Relaxed structures: Rb2Zn2OSe2

A uniaxial stress strained Rb2Zn2OSe2 along [100]. Positive strain is tensile. Indices refer to the conventional cell of the ordered crystal (C2/m). The atoms and the rest of the lattice relaxed, so that the only stress is the imposed one.

Rb2Zn2OSe2 (C2/m), relaxed in r2SCAN+D3(BJ) (our DFT code):
{"group": "C2/m", "cell": {"a": 12.282, "b": 4.05, "c": 7.712, "beta": 121.36}, "sites": [["O", "2a", 0, 0, 0], ["Rb", "4i", 0.051, 0.5, 0.3067], ["Se", "4i", 0.1992, 0, 0.7564], ["Zn", "4i", 0.1709, 0, 0.0661]]}

Rb2Zn2OSe2 (C2/m), relaxed in LDA (CP2K):
{"group": "C2/m", "cell": {"a": 12.161, "b": 4.003, "c": 7.586, "beta": 121.54}, "sites": [["O", "2a", 0, 0, 0], ["Rb", "4i", 0.0507, 0.5, 0.304], ["Se", "4i", 0.1974, 0, 0.7533], ["Zn", "4i", 0.1719, 0, 0.0669]]}

Rb2Zn2OSe2 (C2/m), -2% uniaxial strain along [100], relaxed in r2SCAN (our DFT code):
{"group": "C2/m", "cell": {"a": 12.1, "b": 4.09, "c": 7.819, "beta": 120.54}, "sites": [["O", "2a", 0, 0, 0], ["Rb", "4i", 0.0496, 0.5, 0.3039], ["Se", "4i", 0.1993, 0, 0.7591], ["Zn", "4i", 0.1723, 0, 0.0657]]}

Rb2Zn2OSe2 (C2/m), -2% uniaxial strain along [100], relaxed in PBEsol (our DFT code):
{"group": "C2/m", "cell": {"a": 12.02, "b": 4.053, "c": 7.755, "beta": 120.71}, "sites": [["O", "2a", 0, 0, 0], ["Rb", "4i", 0.0498, 0.5, 0.3013], ["Se", "4i", 0.1972, 0, 0.7563], ["Zn", "4i", 0.1736, 0, 0.0661]]}

Rb2Zn2OSe2 (C2/m), -2% uniaxial strain along [100], relaxed in LDA (CP2K):
{"group": "C2/m", "cell": {"a": 11.916, "b": 4.011, "c": 7.58, "beta": 120.75}, "sites": [["O", "2a", 0, 0, 0], ["Rb", "4i", 0.0494, 0.5, 0.3029], ["Se", "4i", 0.1962, 0, 0.7514], ["Zn", "4i", 0.1742, 0, 0.0681]]}

Rb2Zn2OSe2 (C2/m), -1% uniaxial strain along [100], relaxed in r2SCAN (our DFT code):
{"group": "C2/m", "cell": {"a": 12.223, "b": 4.084, "c": 7.819, "beta": 120.9}, "sites": [["O", "2a", 0, 0, 0], ["Rb", "4i", 0.0501, 0.5, 0.3043], ["Se", "4i", 0.1999, 0, 0.7598], ["Zn", "4i", 0.1712, 0, 0.0653]]}

Rb2Zn2OSe2 (C2/m), -1% uniaxial strain along [100], relaxed in PBEsol (our DFT code):
{"group": "C2/m", "cell": {"a": 12.143, "b": 4.048, "c": 7.753, "beta": 121.07}, "sites": [["O", "2a", 0, 0, 0], ["Rb", "4i", 0.0504, 0.5, 0.302], ["Se", "4i", 0.1979, 0, 0.7571], ["Zn", "4i", 0.1724, 0, 0.0656]]}

Rb2Zn2OSe2 (C2/m), -1% uniaxial strain along [100], relaxed in LDA (CP2K):
{"group": "C2/m", "cell": {"a": 12.038, "b": 4.007, "c": 7.583, "beta": 121.14}, "sites": [["O", "2a", 0, 0, 0], ["Rb", "4i", 0.05, 0.5, 0.3034], ["Se", "4i", 0.1968, 0, 0.7523], ["Zn", "4i", 0.173, 0, 0.0675]]}

Rb2Zn2OSe2 (C2/m), +1% uniaxial strain along [100], relaxed in r2SCAN (our DFT code):
{"group": "C2/m", "cell": {"a": 12.47, "b": 4.075, "c": 7.823, "beta": 121.65}, "sites": [["O", "2a", 0, 0, 0], ["Rb", "4i", 0.0512, 0.5, 0.3054], ["Se", "4i", 0.2012, 0, 0.7612], ["Zn", "4i", 0.1692, 0, 0.0646]]}

Rb2Zn2OSe2 (C2/m), +1% uniaxial strain along [100], relaxed in PBEsol (our DFT code):
{"group": "C2/m", "cell": {"a": 12.388, "b": 4.039, "c": 7.755, "beta": 121.81}, "sites": [["O", "2a", 0, 0, 0], ["Rb", "4i", 0.0517, 0.5, 0.3033], ["Se", "4i", 0.1992, 0, 0.7588], ["Zn", "4i", 0.1703, 0, 0.0647]]}

Rb2Zn2OSe2 (C2/m), +1% uniaxial strain along [100], relaxed in LDA (CP2K):
{"group": "C2/m", "cell": {"a": 12.281, "b": 4.0, "c": 7.591, "beta": 121.91}, "sites": [["O", "2a", 0, 0, 0], ["Rb", "4i", 0.0513, 0.5, 0.3046], ["Se", "4i", 0.1981, 0, 0.7542], ["Zn", "4i", 0.1708, 0, 0.0664]]}

Rb2Zn2OSe2 (C2/m), +2% uniaxial strain along [100], relaxed in r2SCAN (our DFT code):
{"group": "C2/m", "cell": {"a": 12.594, "b": 4.071, "c": 7.827, "beta": 122.02}, "sites": [["O", "2a", 0, 0, 0], ["Rb", "4i", 0.0518, 0.5, 0.3059], ["Se", "4i", 0.2018, 0, 0.7619], ["Zn", "4i", 0.1683, 0, 0.0644]]}

Rb2Zn2OSe2 (C2/m), +2% uniaxial strain along [100], relaxed in PBEsol (our DFT code):
{"group": "C2/m", "cell": {"a": 12.511, "b": 4.036, "c": 7.757, "beta": 122.18}, "sites": [["O", "2a", 0, 0, 0], ["Rb", "4i", 0.0523, 0.5, 0.3041], ["Se", "4i", 0.1999, 0, 0.7596], ["Zn", "4i", 0.1693, 0, 0.0643]]}

Rb2Zn2OSe2 (C2/m), +2% uniaxial strain along [100], relaxed in r2SCAN+D3(BJ) (our DFT code):
{"group": "C2/m", "cell": {"a": 12.528, "b": 4.042, "c": 7.726, "beta": 122.11}, "sites": [["O", "2a", 0, 0, 0], ["Rb", "4i", 0.0521, 0.5, 0.3076], ["Se", "4i", 0.2005, 0, 0.7581], ["Zn", "4i", 0.1689, 0, 0.0654]]}

Rb2Zn2OSe2 (C2/m), +2% uniaxial strain along [100], relaxed in LDA (CP2K):
{"group": "C2/m", "cell": {"a": 12.402, "b": 3.996, "c": 7.598, "beta": 122.3}, "sites": [["O", "2a", 0, 0, 0], ["Rb", "4i", 0.052, 0.5, 0.3053], ["Se", "4i", 0.1988, 0, 0.7553], ["Zn", "4i", 0.1698, 0, 0.0659]]}

Rb2Zn2OSe2 (C2/m), +2% uniaxial strain along [100], other dimensions held, relaxed in r2SCAN (our DFT code):
{"group": "C2/m", "cell": {"a": 12.594, "b": 4.079, "c": 7.862, "beta": 121.78}, "sites": [["O", "2a", 0, 0, 0], ["Rb", "4i", 0.0513, 0.5, 0.305], ["Se", "4i", 0.2024, 0, 0.7633], ["Zn", "4i", 0.1682, 0, 0.0639]]}

Rb2Zn2OSe2 (C2/m), +2% uniaxial strain along [100], other dimensions held, relaxed in PBEsol (our DFT code):
{"group": "C2/m", "cell": {"a": 12.511, "b": 4.043, "c": 7.796, "beta": 121.95}, "sites": [["O", "2a", 0, 0, 0], ["Rb", "4i", 0.0519, 0.5, 0.303], ["Se", "4i", 0.2005, 0, 0.7611], ["Zn", "4i", 0.1692, 0, 0.0639]]}

Rb2Zn2OSe2 (C2/m), +2% uniaxial strain along [100], other dimensions held, relaxed in LDA (CP2K):
{"group": "C2/m", "cell": {"a": 12.403, "b": 4.003, "c": 7.629, "beta": 122.04}, "sites": [["O", "2a", 0, 0, 0], ["Rb", "4i", 0.0516, 0.5, 0.3046], ["Se", "4i", 0.1993, 0, 0.7566], ["Zn", "4i", 0.1696, 0, 0.0654]]}
